Relaxed structures: YScPt

In YScPt, every Sc atom was replaced by Ti or Zr. Each began in the structure of YScPt, and the atoms and the lattice relaxed within its symmetry.

YScPt (P4/nmm), relaxed in PBEsol (our DFT code):
{"group": "P4/nmm", "origin": 2, "cell": {"a": 4.418, "c": 6.903}, "sites": [["Pt", "2c", 0.25, 0.25, 0.2296], ["Sc", "2a", 0.25, 0.75, 0], ["Y", "2c", 0.25, 0.25, 0.6326]]}

YScPt (P4/nmm), relaxed in AM05 (VASP):
{"group": "P4/nmm", "origin": 2, "cell": {"a": 4.415, "c": 6.923}, "sites": [["Pt", "2c", 0.25, 0.25, 0.2302], ["Sc", "2a", 0.25, 0.75, 0], ["Y", "2c", 0.25, 0.25, 0.6326]]}

YScPt (P4/nmm), relaxed in rSCAN (VASP):
{"group": "P4/nmm", "origin": 2, "cell": {"a": 4.464, "c": 6.986}, "sites": [["Pt", "2c", 0.25, 0.25, 0.2283], ["Sc", "2a", 0.25, 0.75, 0], ["Y", "2c", 0.25, 0.25, 0.6315]]}

YScPt (P4/nmm), relaxed in rMS-RPBEl (VASP):
{"group": "P4/nmm", "origin": 2, "cell": {"a": 4.461, "c": 7.09}, "sites": [["Pt", "2c", 0.25, 0.25, 0.2305], ["Sc", "2a", 0.25, 0.75, 0], ["Y", "2c", 0.25, 0.25, 0.6315]]}

YScPt (P4/nmm), relaxed in HSE06 (our DFT code):
{"group": "P4/nmm", "origin": 2, "cell": {"a": 4.46, "c": 7.05}, "sites": [["Pt", "2c", 0.25, 0.25, 0.2274], ["Sc", "2a", 0.25, 0.75, 0], ["Y", "2c", 0.25, 0.25, 0.6305]]}

YScPt (P4/nmm), relaxed in LDA (SIESTA):
{"group": "P4/nmm", "origin": 2, "cell": {"a": 4.364, "c": 6.817}, "sites": [["Pt", "2c", 0.25, 0.25, 0.2303], ["Sc", "2a", 0.25, 0.75, 0], ["Y", "2c", 0.25, 0.25, 0.6338]]}

YTiPt (P4/nmm), relaxed in PBEsol (our DFT code):
{"group": "P4/nmm", "origin": 2, "cell": {"a": 4.39, "c": 6.531}, "sites": [["Pt", "2c", 0.25, 0.25, 0.2007], ["Ti", "2a", 0.25, 0.75, 0], ["Y", "2c", 0.25, 0.25, 0.6388]]}

YTiPt (P4/nmm), relaxed in AM05 (VASP):
{"group": "P4/nmm", "origin": 2, "cell": {"a": 4.387, "c": 6.525}, "sites": [["Pt", "2c", 0.25, 0.25, 0.2003], ["Ti", "2a", 0.25, 0.75, 0], ["Y", "2c", 0.25, 0.25, 0.6389]]}

YTiPt (P4/nmm), relaxed in rSCAN (VASP):
{"group": "P4/nmm", "origin": 2, "cell": {"a": 4.423, "c": 6.599}, "sites": [["Pt", "2c", 0.25, 0.25, 0.2], ["Ti", "2a", 0.25, 0.75, 0], ["Y", "2c", 0.25, 0.25, 0.6379]]}

YTiPt (P4/nmm), relaxed in rMS-RPBEl (VASP):
{"group": "P4/nmm", "origin": 2, "cell": {"a": 4.425, "c": 6.638}, "sites": [["Pt", "2c", 0.25, 0.25, 0.1998], ["Ti", "2a", 0.25, 0.75, 0], ["Y", "2c", 0.25, 0.25, 0.6383]]}

YTiPt (P4/nmm), relaxed in HSE06 (our DFT code):
{"group": "P4/nmm", "origin": 2, "cell": {"a": 4.415, "c": 6.61}, "sites": [["Pt", "2c", 0.25, 0.25, 0.1978], ["Ti", "2a", 0.25, 0.75, 0], ["Y", "2c", 0.25, 0.25, 0.6377]]}

YTiPt (P4/nmm), relaxed in LDA (SIESTA):
{"group": "P4/nmm", "origin": 2, "cell": {"a": 4.347, "c": 6.456}, "sites": [["Pt", "2c", 0.25, 0.25, 0.2019], ["Ti", "2a", 0.25, 0.75, 0], ["Y", "2c", 0.25, 0.25, 0.6394]]}

YZrPt (P4/nmm), unstable to distortion according to a learned potential, relaxed in PBEsol (our DFT code):
{"group": "P4/nmm", "origin": 2, "cell": {"a": 4.609, "c": 6.661}, "sites": [["Pt", "2c", 0.25, 0.25, 0.2075], ["Y", "2c", 0.25, 0.25, 0.6276], ["Zr", "2a", 0.25, 0.75, 0]]}

YZrPt (P4/nmm), unstable to distortion according to a learned potential, relaxed in AM05 (VASP):
{"group": "P4/nmm", "origin": 2, "cell": {"a": 4.609, "c": 6.661}, "sites": [["Pt", "2c", 0.25, 0.25, 0.2069], ["Y", "2c", 0.25, 0.25, 0.6273], ["Zr", "2a", 0.25, 0.75, 0]]}

YZrPt (P4/nmm), unstable to distortion according to a learned potential, relaxed in rSCAN (VASP):
{"group": "P4/nmm", "origin": 2, "cell": {"a": 4.651, "c": 6.726}, "sites": [["Pt", "2c", 0.25, 0.25, 0.2061], ["Y", "2c", 0.25, 0.25, 0.6259], ["Zr", "2a", 0.25, 0.75, 0]]}

YZrPt (P4/nmm), unstable to distortion according to a learned potential, relaxed in rMS-RPBEl (VASP):
{"group": "P4/nmm", "origin": 2, "cell": {"a": 4.653, "c": 6.749}, "sites": [["Pt", "2c", 0.25, 0.25, 0.2048], ["Y", "2c", 0.25, 0.25, 0.626], ["Zr", "2a", 0.25, 0.75, 0]]}

YZrPt (P4/nmm), unstable to distortion according to a learned potential, relaxed in HSE06 (our DFT code):
{"group": "P4/nmm", "origin": 2, "cell": {"a": 4.646, "c": 6.729}, "sites": [["Pt", "2c", 0.25, 0.25, 0.2049], ["Y", "2c", 0.25, 0.25, 0.6257], ["Zr", "2a", 0.25, 0.75, 0]]}

YZrPt (P4/nmm), unstable to distortion according to a learned potential, relaxed in LDA (SIESTA):
{"group": "P4/nmm", "origin": 2, "cell": {"a": 4.567, "c": 6.597}, "sites": [["Pt", "2c", 0.25, 0.25, 0.2095], ["Y", "2c", 0.25, 0.25, 0.6285], ["Zr", "2a", 0.25, 0.75, 0]]}

YTiPt (P4/nmm), held on the lattice of YScPt, relaxed in r2SCAN (our DFT code):
{"group": "P4/nmm", "origin": 2, "cell": {"a": 4.466, "c": 6.98}, "sites": [["Pt", "2c", 0.25, 0.25, 0.1949], ["Ti", "2a", 0.25, 0.75, 0], ["Y", "2c", 0.25, 0.25, 0.6394]]}

YTiPt (P4/nmm), held on the lattice of YScPt, relaxed in PBEsol (our DFT code):
{"group": "P4/nmm", "origin": 2, "cell": {"a": 4.418, "c": 6.903}, "sites": [["Pt", "2c", 0.25, 0.25, 0.1974], ["Ti", "2a", 0.25, 0.75, 0], ["Y", "2c", 0.25, 0.25, 0.6399]]}

YTiPt (P4/nmm), held on the lattice of YScPt, relaxed in AM05 (VASP):
{"group": "P4/nmm", "origin": 2, "cell": {"a": 4.415, "c": 6.922}, "sites": [["Pt", "2c", 0.25, 0.25, 0.1965], ["Ti", "2a", 0.25, 0.75, 0], ["Y", "2c", 0.25, 0.25, 0.6404]]}

YTiPt (P4/nmm), held on the lattice of YScPt, relaxed in rSCAN (VASP):
{"group": "P4/nmm", "origin": 2, "cell": {"a": 4.464, "c": 6.986}, "sites": [["Pt", "2c", 0.25, 0.25, 0.1959], ["Ti", "2a", 0.25, 0.75, 0], ["Y", "2c", 0.25, 0.25, 0.6397]]}

YTiPt (P4/nmm), held on the lattice of YScPt, relaxed in rMS-RPBEl (VASP):
{"group": "P4/nmm", "origin": 2, "cell": {"a": 4.463, "c": 7.087}, "sites": [["Pt", "2c", 0.25, 0.25, 0.1944], ["Ti", "2a", 0.25, 0.75, 0], ["Y", "2c", 0.25, 0.25, 0.6423]]}

YTiPt (P4/nmm), held on the lattice of YScPt, relaxed in HSE06 (our DFT code):
{"group": "P4/nmm", "origin": 2, "cell": {"a": 4.461, "c": 7.049}, "sites": [["Pt", "2c", 0.25, 0.25, 0.1922], ["Ti", "2a", 0.25, 0.75, 0], ["Y", "2c", 0.25, 0.25, 0.6419]]}

YTiPt (P4/nmm), held on the lattice of YScPt, relaxed in LDA (SIESTA):
{"group": "P4/nmm", "origin": 2, "cell": {"a": 4.364, "c": 6.817}, "sites": [["Pt", "2c", 0.25, 0.25, 0.1998], ["Ti", "2a", 0.25, 0.75, 0], ["Y", "2c", 0.25, 0.25, 0.6395]]}
